Ca3AsBiO7 (I4mm)

This crystal was modelled from Ca3SbVO7 (I4mm; itself made from Sr3Ru2O7 by substitution) by replacing Sb by Bi, then replacing V by Ta, then replacing Bi by As, then replacing Ta by Bi.

How was it computed?
We optimised the atoms and lattice with plane-wave PBE+D3(BJ) in VASP, keeping the symmetry.

Computing times, on virtual CPUs of a shared server
Method | k-points | One run
PBE+D3(BJ) (VASP) | 7×7×7 | 5.6 min on 1 CPU
r2SCAN (VASP) | 7×7×7 | 3.2 min on 4 CPUs
One run is the wall time to compute the 12-atom cell from scratch, at fixed geometry with those k-points, plus any analysis of its bands, orbitals and charges, which differs between methods.

A machine-learned potential finds that this structure, once disturbed, distorts and gains at least 212 meV per atom. The density of states is a broadened average over interpolated bands, and can be 20% or more from the value at the Fermi level itself.

Where are the atoms?
The crystal is tetragonal (I4mm). Its primitive cell in POSCAR format:
Ca3AsBiO7
1.0
0 -4.069 0
-4.069 0 0
2.0345 -2.0345 -10.5178
O Ca Bi As
7 3 1 1
Direct
0.8777 0.6223 0.2446
0.3777 0.1223 0.2446
0.1058 0.3942 0.7885
0.6058 0.8942 0.7885
0.7894 0.2106 0.4212
0.0005 0.9995 0.999
0.1994 0.8006 0.6011
0.5336 0.4664 0.9327
0.69 0.31 0.62
0.3085 0.6915 0.3829
0.8984 0.1016 0.2032
0.1132 0.8868 0.7737

What does the calculation predict?
Formation energy (eV/atom): PBE+D3(BJ) gives −1.968
Volume per atom (Å³): PBE+D3(BJ) gives 14.51
Density of states within 0.4 eV of E_F (states/eV per atom): PBE+D3(BJ) gives 0.12

It has no band gap in PBE+D3(BJ).